As2SeTe2 (C2/m)

As2SeTe2 was modelled from Sb2SeTe2 (C2/m; itself made from Sb2Te3 by substitution) by replacing Sb by As.

How was it computed?
The geometry is from PBE+D3(BJ) (VASP, 450 eV cutoff) under symmetry constraints.

Computing times, on virtual CPUs of a shared server
Method | k-points | One run
PBE+D3(BJ) (VASP) | 9×9×4 | 5.4 min on 2 CPUs
r2SCAN+D3(BJ) (VASP) | 9×9×4 | 4.1 min on 6 CPUs
One run is the wall time to compute the 10-atom cell from scratch, at fixed geometry with those k-points, plus any analysis of its bands, orbitals and charges, which differs between methods.

A machine-learned potential finds that this structure, once disturbed, distorts and gains at least 48 meV per atom.

Where are the atoms?
The crystal is monoclinic (C2/m). Its primitive cell in extended XYZ format, in Å:
10
Lattice="7.2002 -1.9681 0.0141 7.2002 1.9681 0.0141 -0.8954 0 9.0258" pbc="T T T"
Se 7.835 0 3.241
Se 5.67 0 5.813
As -0.406 0 6.987
As 13.911 0 2.067
As 10.253 0 7.305
As 3.252 0 1.749
Te 1.891 0 5.603
Te 11.614 0 3.451
Te 5.277 0 0.031
Te 8.228 0 9.023

Te has 3 As at 2.66 to 2.96 Å.

What does the calculation predict?
Formation energy (eV/atom): PBE+D3(BJ) gives 0.004
Volume per atom (Å³): PBE+D3(BJ) gives 25.59

It has no band gap in PBE+D3(BJ).